Relaxed structures: MnIr2Ni6

Films of MnIr2Ni6 with (001) faces were cut to different thicknesses. Each has the bulk's composition, and bare surfaces. Indices refer to the conventional cell of the ordered crystal (P-1). The in-plane lattice was held at the bulk's, and all atoms relaxed.

The (001) surface of MnIr2Ni6 (P-1), 5.4 Å film, spin-polarized, not the ground state, relaxed in r2SCAN:
9
Lattice="4.4697 0.0007 0 -0.7318 4.3469 0 0 0 17.8178" pbc="T T F"
Ni 0.816 3.119 6.644
Ni 2.217 1.151 7.095
Ni 2.972 3.489 7.548
Ir -0.065 1.467 8.283
Mn 0.734 3.883 8.909
Ir 2.265 1.951 9.535
Ni 2.966 4.277 10.27
Ni -0.017 2.267 10.723
Ni 1.385 0.299 11.174

The (001) surface of MnIr2Ni6 (P-1), 5.4 Å film, spin-polarized, not the ground state, relaxed in PBEsol:
9
Lattice="4.4301 0 0 -0.726 4.297 0 0 0 17.8178" pbc="T T F"
Ni 0.762 3.142 6.707
Ni 2.197 1.136 7.133
Ni 2.937 3.474 7.663
Ir -0.038 1.456 8.264
Mn 0.727 3.838 8.909
Ir 2.218 1.922 9.554
Ni 2.947 4.202 10.155
Ni -0.017 2.243 10.685
Ni 1.418 0.236 11.111

The (001) surface of MnIr2Ni6 (P-1), 16.2 Å film, spin-polarized, not the ground state, relaxed in r2SCAN:
27
Lattice="4.4697 0.0007 0 -0.7318 4.3469 0 0 0 28.6029" pbc="T T F"
Ni 0.807 3.164 6.571
Ni 2.201 1.166 7
Ni 2.96 3.508 7.508
Ir -0.063 1.493 8.17
Mn 0.717 3.902 8.862
Ir 2.244 1.928 9.424
Ni 2.975 4.278 10.138
Ni -0.032 2.288 10.691
Ni 1.452 0.305 11.287
Ni 2.207 2.658 11.838
Ni 3.687 0.656 12.436
Ni -0.054 3.038 13
Ir 1.421 1.049 13.685
Mn 2.2 3.418 14.301
Ir 3.711 1.44 14.918
Ni -0.015 3.798 15.603
Ni 1.444 1.833 16.167
Ni 2.193 4.178 16.765
Ni 3.68 2.184 17.316
Ni 0.694 0.201 17.912
Ni 1.425 2.559 18.465
Ir 2.887 0.562 19.179
Mn 3.683 2.935 19.741
Ir 0.725 0.995 20.433
Ni 1.44 3.328 21.095
Ni 2.931 1.323 21.603
Ni 3.593 3.672 22.032

The (001) surface of MnIr2Ni6 (P-1), 16.2 Å film, spin-polarized, not the ground state, relaxed in PBEsol:
27
Lattice="4.4301 0 0 -0.726 4.297 0 0 0 28.6029" pbc="T T F"
Ni 0.763 3.143 6.7
Ni 2.19 1.14 7.12
Ni 2.927 3.483 7.681
Ir -0.043 1.473 8.267
Mn 0.726 3.854 8.927
Ir 2.205 1.891 9.524
Ni 2.966 4.207 10.162
Ni -0.019 2.265 10.732
Ni 1.448 0.294 11.317
Ni 2.178 2.627 11.885
Ni 3.646 0.653 12.479
Ni -0.066 3.014 13.062
Ir 1.424 1.045 13.686
Mn 2.18 3.378 14.301
Ir 3.662 1.415 14.917
Ni -0.004 3.743 15.541
Ni 1.44 1.807 16.124
Ni 2.182 4.13 16.718
Ni 3.638 2.166 17.286
Ni 0.674 0.195 17.871
Ni 1.394 2.55 18.441
Ir 2.881 0.569 19.079
Mn 3.634 2.903 19.676
Ir 0.699 0.987 20.336
Ni 1.433 3.274 20.922
Ni 2.896 1.32 21.483
Ni 3.597 3.614 21.903

The (001) surface of MnIr2Ni6 (P-1), 21.6 Å film, spin-polarized, not the ground state, relaxed in r2SCAN:
36
Lattice="4.4697 0.0007 0 -0.7318 4.3469 0 0 0 33.9955" pbc="T T F"
Ni 0.807 3.159 6.526
Ni 2.2 1.161 6.955
Ni 2.96 3.504 7.464
Ir -0.064 1.489 8.125
Mn 0.716 3.897 8.818
Ir 2.245 1.924 9.38
Ni 2.973 4.274 10.095
Ni -0.033 2.286 10.647
Ni 1.449 0.304 11.245
Ni 2.205 2.657 11.793
Ni 3.685 0.654 12.393
Ni -0.057 3.037 12.957
Ir 1.42 1.051 13.64
Mn 2.196 3.416 14.259
Ir 3.709 1.44 14.878
Ni -0.018 3.796 15.553
Ni 1.442 1.829 16.129
Ni 2.189 4.176 16.719
Ni 3.677 2.196 17.277
Ni 0.686 0.195 17.866
Ni 1.414 2.575 18.442
Ir 2.889 0.585 19.117
Mn 3.67 2.956 19.737
Ir 0.708 0.973 20.355
Ni 1.453 3.334 21.038
Ni 2.913 1.371 21.602
Ni 3.661 3.715 22.203
Ni 0.679 1.72 22.751
Ni 1.43 4.086 23.348
Ni 2.893 2.098 23.901
Ir 4.353 0.101 24.616
Mn 0.68 2.474 25.178
Ir 2.192 0.535 25.87
Ni 2.906 2.868 26.531
Ni -0.071 0.864 27.04
Ni 0.589 3.212 27.47

The (001) surface of MnIr2Ni6 (P-1), 21.6 Å film, spin-polarized, not the ground state, relaxed in PBEsol:
36
Lattice="4.4301 0 0 -0.726 4.297 0 0 0 33.9955" pbc="T T F"
Ni 0.766 3.14 6.7
Ni 2.192 1.138 7.12
Ni 2.93 3.482 7.679
Ir -0.041 1.471 8.267
Mn 0.729 3.854 8.927
Ir 2.207 1.891 9.523
Ni 2.968 4.207 10.163
Ni -0.017 2.264 10.732
Ni 1.448 0.293 11.317
Ni 2.179 2.627 11.885
Ni 3.646 0.655 12.479
Ni -0.067 3.014 13.062
Ir 1.424 1.045 13.686
Mn 2.177 3.379 14.301
Ir 3.662 1.417 14.918
Ni -0.006 3.743 15.54
Ni 1.439 1.808 16.129
Ni 2.177 4.128 16.709
Ni 3.636 2.17 17.286
Ni 0.67 0.192 17.866
Ni 1.389 2.554 18.455
Ir 2.877 0.584 19.078
Mn 3.636 2.918 19.695
Ir 0.685 0.955 20.309
Ni 1.449 3.283 20.934
Ni 2.893 1.346 21.517
Ni 3.634 3.67 22.111
Ni 0.661 1.708 22.679
Ni 1.4 4.033 23.263
Ni 2.845 2.091 23.832
Ir 4.332 0.11 24.472
Mn 0.654 2.444 25.068
Ir 2.15 0.529 25.729
Ni 2.883 2.816 26.316
Ni -0.083 0.862 26.876
Ni 0.617 3.157 27.296
